Computed properties of K6Cl5Br (P2/m)

The starting structure is that of KCl (Fm-3m), with 1/6 of the Cl replaced by Br in one ordered arrangement.

Method
Structure relaxed by PBE in the program GPAW. Also run on that structure: the hybrid HSE06 (VASP). Relaxed separately: the machine-learned potential MACE-MPA-0.

Computing times, on virtual CPUs of a shared server
Method | k-points | One run
PBE (GPAW) | 3×5×2 | 3.7 min on 2 CPUs
HSE06 (VASP) | 2×3×1 | not given
MACE-MPA-0 | n/a | under 1 s on 1 CPU
One run is the wall time to compute the 12-atom cell from scratch, at fixed geometry with those k-points, plus any analysis of its bands, orbitals and charges, which differs between methods.

The formation energy's elemental references include the Br2 molecule.

Properties
Band gap (eV): PBE gives 4.72, HSE06 gives 5.94
Formation energy (eV/atom): PBE gives −1.974, MACE-MPA-0 gives −2.028
Volume per atom (Å³): PBE gives 32.91, MACE-MPA-0 gives 33.52
Bulk modulus (GPa): PBE gives 16, MACE-MPA-0 gives 16
Harmonic-mean electron mass (m_e): PBE gives 0.441
Shear modulus (GPa): PBE gives 9, MACE-MPA-0 gives 9
Debye temperature from elasticity (K): PBE gives 217, MACE-MPA-0 gives 217
Highest TO phonon at Γ (cm⁻¹): PBE gives 175, MACE-MPA-0 gives 181

In PBE the gap is direct; the valence edge is mainly Br p.

Stability
At 0 K, PBE finds no imaginary vibration at the zone centre.

Structure
data_K6Cl5Br
_symmetry_space_group_name_H-M 'P2/m'
_symmetry_Int_Tables_number 10
_cell_length_a 7.851
_cell_length_b 4.531
_cell_length_c 11.102
_cell_angle_alpha 90
_cell_angle_beta 90.01
_cell_angle_gamma 90
loop_
_atom_site_label
_atom_site_fract_x
_atom_site_fract_y
_atom_site_fract_z
Cl1 0.3325 0 0.1648
Cl2 0.8341 0.5 0.163
Cl3 0 0 0.5
K1 0 0 0
K2 0.5 0.5 0
K3 0.6727 0 0.3259
K4 0.1606 0.5 0.3301
Br1 0.5 0.5 0.5